Relaxed structures: Sn5HgSe6

One point defect at a time was put into Sn5HgSe6: Se vacancy (site 1 of 2); Sn vacancy (site 1 of 3); Sn vacancy (site 3 of 3). The perfect cell has 36 atoms. Its lattice was held, and the atoms relaxed.

Sn5HgSe6 (C2/m), relaxed in LDA (CP2K):
{"group": "C2/m", "cell": {"a": 7.174, "b": 12.396, "c": 7.162, "beta": 109.15}, "sites": [["Hg", "2a", 0, 0, 0], ["Se", "4i", 0.2498, 0.5, 0.2466], ["Se", "8j", 0.2486, 0.3329, 0.7486], ["Sn", "2d", 0, 0.5, 0.5], ["Sn", "4g", 0, 0.3342, 0], ["Sn", "4h", 0, 0.1688, 0.5]]}

A neutral Se vacancy (site 1 of 2) in Sn5HgSe6 (C2/m), 36-atom cell, relaxed in r2SCAN (our DFT code):
35
Lattice="-1.2446 -6.3198 -6.9073 -1.2446 6.3198 -6.9073 9.7304 0 -6.8753" pbc="T T T"
Sn 6.079 -2.139 -17.208
Sn 2.416 0 -17.187
Sn 6.079 2.139 -17.208
Hg 5.979 0 -14.492
Sn 4.864 -4.25 -13.752
Sn 8.476 -2.054 -13.791
Sn 8.476 2.054 -13.791
Sn 4.864 4.25 -13.752
Sn 1.182 -2.101 -13.749
Hg -2.379 0 -13.743
Sn 1.182 2.101 -13.749
Se 2.3 -4.155 -12.063
Se 2.3 4.155 -12.063
Se 2.068 0 -12.038
Se 6.083 -2.315 -11.857
Se 6.083 2.315 -11.857
Sn -0.005 -4.215 -10.332
Sn 3.676 -2.183 -10.25
Sn -0.024 0 -10.289
Sn 7.306 0 -10.287
Sn 3.676 2.183 -10.25
Sn -0.005 4.215 -10.332
Se 1.078 -2.031 -8.677
Se 1.078 2.031 -8.677
Se 4.717 -4.23 -8.627
Se 8.404 -2.075 -8.594
Se 4.803 0 -8.592
Se 8.404 2.075 -8.594
Se 4.717 4.23 -8.627
Hg 2.526 0 -6.77
Se -0.216 -4.069 -5.354
Se -0.216 4.069 -5.354
Se -0.071 0 -5.225
Se 7.229 0 -5.228
Se 2.335 0 -1.81

A neutral Se vacancy (site 1 of 2) in Sn5HgSe6 (C2/m), 36-atom cell, relaxed in PBEsol (our DFT code):
35
Lattice="-1.2236 -6.2389 -6.8294 -1.2236 6.2389 -6.8294 9.6381 0 -6.8107" pbc="T T T"
Sn 5.988 -2.076 -17.036
Sn 2.367 0 -17.021
Sn 5.988 2.076 -17.036
Se 7.172 -4.158 -15.312
Se 7.172 4.158 -15.312
Hg 6.059 0 -14.501
Sn 4.769 -4.164 -13.62
Sn 1.16 -2.073 -13.626
Sn 8.379 -2.042 -13.631
Sn 8.379 2.042 -13.631
Sn 1.16 2.073 -13.626
Sn 4.769 4.164 -13.62
Se 2.094 0 -11.864
Se 6.055 -2.214 -11.775
Se 6.055 2.214 -11.775
Sn -0.039 -4.152 -10.215
Sn 3.606 -2.143 -10.158
Sn -0.059 0 -10.205
Sn 7.21 0 -10.18
Sn 3.606 2.143 -10.158
Sn -0.039 4.152 -10.215
Se 1.123 -2.017 -8.555
Se 1.123 2.017 -8.555
Se 4.751 -4.166 -8.506
Se 4.772 0 -8.479
Se 4.751 4.166 -8.506
Hg 9.611 0 -6.802
Hg 2.397 0 -6.744
Se -0.15 -4.062 -5.26
Se -0.15 4.062 -5.26
Se 3.569 -2.094 -5.104
Se -0.047 0 -5.097
Se 7.182 0 -5.114
Se 3.569 2.094 -5.104
Se 2.346 0 -1.724

A neutral Se vacancy (site 1 of 2) in Sn5HgSe6 (C2/m), 36-atom cell, relaxed in LDA (CP2K):
35
Lattice="-1.219 -6.1982 -6.7695 -1.219 6.1982 -6.7695 9.5414 0 -6.7401" pbc="T T T"
Sn 2.332 0 -16.859
Se 3.473 -2.05 -15.181
Se 3.473 2.05 -15.181
Hg 5.975 0 -14.37
Sn 1.15 -2.051 -13.493
Sn 8.291 -2.023 -13.504
Sn 8.291 2.023 -13.504
Sn 1.15 2.051 -13.493
Se 2.311 -4.102 -11.809
Se 2.095 0 -11.763
Se 2.311 4.102 -11.809
Se 5.967 -2.197 -11.667
Se 5.967 2.197 -11.667
Sn -0.045 -4.12 -10.123
Sn 7.145 -4.115 -10.113
Sn 3.57 -2.147 -10.056
Sn -0.05 0 -10.124
Sn 7.127 0 -10.088
Sn 3.57 2.147 -10.056
Sn -0.045 4.12 -10.123
Sn 7.145 4.115 -10.113
Se 1.083 -2.021 -8.491
Se 1.083 2.021 -8.491
Se 8.29 -2.069 -8.411
Se 4.716 0 -8.397
Se 8.29 2.069 -8.411
Sn 5.935 -2.049 -6.72
Hg 2.373 0 -6.687
Hg 9.525 0 -6.729
Sn 5.935 2.049 -6.72
Se -0.151 -4.02 -5.199
Se -0.151 4.02 -5.199
Se -0.065 0 -5.076
Se 7.108 0 -5.071
Se 2.325 0 -1.7

A neutral Sn vacancy (site 1 of 3) in Sn5HgSe6 (C2/m), 36-atom cell, relaxed in r2SCAN (our DFT code):
{"group": "C2/m", "cell": {"a": 14.037, "b": 12.64, "c": 11.914, "beta": 115.03}, "sites": [["Hg", "2b", 0, 0.5, 0], ["Hg", "4i", 0.1774, 0, 0.3391], ["Se", "4i", 0.0022, 0.5, 0.2181], ["Se", "4i", 0.1646, 0, 0.5804], ["Se", "4i", 0.1647, 0, 0.0838], ["Se", "8j", 0.0009, 0.1682, 0.2504], ["Se", "8j", 0.1664, 0.3303, 0.5837], ["Se", "8j", 0.1754, 0.3264, 0.0873], ["Sn", "4g", 0, 0.1655, 0], ["Sn", "4h", 0, 0.1712, 0.5], ["Sn", "4i", 0.1658, 0, 0.8331], ["Sn", "8j", 0.1632, 0.3339, 0.8318], ["Sn", "8j", 0.1727, 0.3301, 0.3358]]}

A neutral Sn vacancy (site 1 of 3) in Sn5HgSe6 (C2/m), 36-atom cell, relaxed in PBEsol (our DFT code):
{"group": "C2/m", "cell": {"a": 13.876, "b": 12.478, "c": 11.802, "beta": 115.09}, "sites": [["Hg", "2b", 0, 0.5, 0], ["Hg", "4i", 0.1747, 0, 0.3377], ["Se", "4i", 0.0025, 0.5, 0.2217], ["Se", "4i", 0.1639, 0, 0.58], ["Se", "4i", 0.1662, 0, 0.0849], ["Se", "8j", 0.0022, 0.1664, 0.2511], ["Se", "8j", 0.1664, 0.3326, 0.5836], ["Se", "8j", 0.1728, 0.3277, 0.0858], ["Sn", "4g", 0, 0.1666, 0], ["Sn", "4h", 0, 0.1711, 0.5], ["Sn", "4i", 0.1662, 0, 0.8333], ["Sn", "8j", 0.1633, 0.3349, 0.8312], ["Sn", "8j", 0.1723, 0.3304, 0.3362]]}

A neutral Sn vacancy (site 1 of 3) in Sn5HgSe6 (C2/m), 36-atom cell, relaxed in LDA (CP2K):
{"group": "C2/m", "cell": {"a": 13.757, "b": 12.396, "c": 11.682, "beta": 115.03}, "sites": [["Hg", "2b", 0, 0.5, 0], ["Hg", "4i", 0.173, 0, 0.3368], ["Se", "4i", 0.001, 0.5, 0.2243], ["Se", "4i", 0.1647, 0, 0.5804], ["Se", "4i", 0.1658, 0, 0.0848], ["Se", "8j", 0.0011, 0.1671, 0.2506], ["Se", "8j", 0.1665, 0.3319, 0.5837], ["Se", "8j", 0.172, 0.3285, 0.0856], ["Sn", "4g", 0, 0.1665, 0], ["Sn", "4h", 0, 0.1723, 0.5], ["Sn", "4i", 0.1665, 0, 0.8333], ["Sn", "8j", 0.1632, 0.3341, 0.8312], ["Sn", "8j", 0.1726, 0.3306, 0.3363]]}

A neutral Sn vacancy (site 3 of 3) in Sn5HgSe6 (C2/m), 36-atom cell, relaxed in r2SCAN (our DFT code):
35
Lattice="-1.2446 -6.3198 -6.9073 -1.2446 6.3198 -6.9073 9.7304 0 -6.8753" pbc="T T T"
Sn 5.992 -2.067 -17.254
Se 3.591 2.016 -15.572
Se 7.16 4.05 -15.637
Se 7.237 -0.064 -15.518
Se 0.078 0.014 -15.48
Sn 4.827 -4.199 -13.793
Sn 1.068 -1.962 -13.816
Hg 4.827 0.12 -13.793
Sn 4.827 4.169 -13.793
Se 5.969 -2.204 -12.076
Se 2.418 -0.064 -12.068
Se 5.987 6.113 -12.051
Se 6.063 2.016 -12.014
Se -1.152 2.146 -12.002
Se 2.495 4.05 -11.95
Sn 7.246 -4.215 -10.384
Sn -0.038 0.107 -10.356
Sn 3.663 -2.067 -10.333
Sn 7.367 0.028 -10.321
Sn 3.654 2.105 -10.295
Se 1.076 2.146 -8.71
Se 4.913 -0.207 -8.628
Se 8.565 1.852 -8.574
Se 4.93 4.116 -8.603
Se 1.401 -1.802 -8.241
Hg 9.628 0.111 -6.967
Sn 2.412 -4.157 -6.871
Sn -1.144 -1.962 -6.896
Sn -1.243 2.163 -6.933
Hg 2.516 0.111 -6.805
Se -0.232 4.518 -5.563
Se -0.153 0.014 -5.231
Se 3.579 1.852 -5.198
Sn 4.777 0.028 -3.451
Sn 1.207 -2.03 -3.448

A neutral Sn vacancy (site 3 of 3) in Sn5HgSe6 (C2/m), 36-atom cell, relaxed in PBEsol (our DFT code):
35
Lattice="-1.2236 -6.2389 -6.8294 -1.2236 6.2389 -6.8294 9.6381 0 -6.8107" pbc="T T T"
Se 7.186 -0.048 -15.352
Se 3.58 2.006 -15.363
Se 7.144 4.054 -15.424
Se 0.044 -0.002 -15.317
Hg 8.367 -6.101 -13.716
Sn 1.102 -2.011 -13.674
Hg 4.794 0.019 -13.646
Sn 4.794 4.122 -13.646
Se 5.966 -2.139 -11.961
Se 2.402 -0.048 -11.94
Se 6.008 2.006 -11.93
Se -1.175 2.113 -11.89
Se 2.444 4.054 -11.868
Se 5.971 6.112 -11.924
Sn 7.214 -4.177 -10.261
Sn 3.596 -2.083 -10.22
Sn -0.025 0.023 -10.241
Sn 7.277 0.013 -10.212
Sn 3.598 2.062 -10.203
Sn 7.216 4.156 -10.243
Se 1.125 2.113 -8.592
Se 4.841 -0.127 -8.54
Se 8.468 1.913 -8.496
Se 4.845 4.099 -8.502
Se 1.38 -1.807 -8.254
Sn 2.39 -4.132 -6.828
Sn -1.152 -2.011 -6.808
Sn -1.217 2.107 -6.825
Sn 6.018 2.064 -6.817
Hg 2.444 0.138 -6.747
Se -0.207 4.432 -5.398
Se -0.094 -0.002 -5.165
Se 3.567 1.913 -5.138
Sn 1.198 -1.981 -3.412
Sn 4.758 0.013 -3.422

A neutral Sn vacancy (site 3 of 3) in Sn5HgSe6 (C2/m), 36-atom cell, relaxed in LDA (CP2K):
35
Lattice="-1.219 -6.1982 -6.7695 -1.219 6.1982 -6.7695 9.5414 0 -6.7401" pbc="T T T"
Se 7.073 4.032 -15.267
Se 7.104 -0.053 -15.203
Se 0.005 -0.018 -15.185
Se 3.521 2.001 -15.23
Hg 8.277 -6.065 -13.562
Sn 1.075 -1.986 -13.554
Hg 4.736 0.026 -13.519
Sn 4.736 4.119 -13.519
Se 5.896 -2.136 -11.847
Se 2.367 -0.053 -11.836
Se 5.95 2.001 -11.808
Se -1.19 2.081 -11.794
Se 2.399 4.032 -11.772
Se 5.913 6.082 -11.816
Sn 7.135 -4.124 -10.154
Sn 3.549 -2.076 -10.14
Sn -0.035 0.012 -10.149
Sn 7.201 0.032 -10.106
Sn 3.555 2.075 -10.116
Sn 7.142 4.123 -10.129
Se 4.778 -0.116 -8.454
Se 1.119 2.081 -8.504
Se 8.367 1.921 -8.426
Se 4.794 4.063 -8.422
Se 1.335 -1.835 -8.209
Sn 2.354 -4.102 -6.775
Sn -1.205 2.096 -6.754
Sn -1.145 -1.986 -6.745
Hg 2.413 0.133 -6.707
Sn 5.955 2.053 -6.75
Se -0.187 4.364 -5.32
Se -0.075 -0.018 -5.114
Se 3.542 1.921 -5.073
Sn 1.184 -1.998 -3.38
Sn 4.709 0.032 -3.393
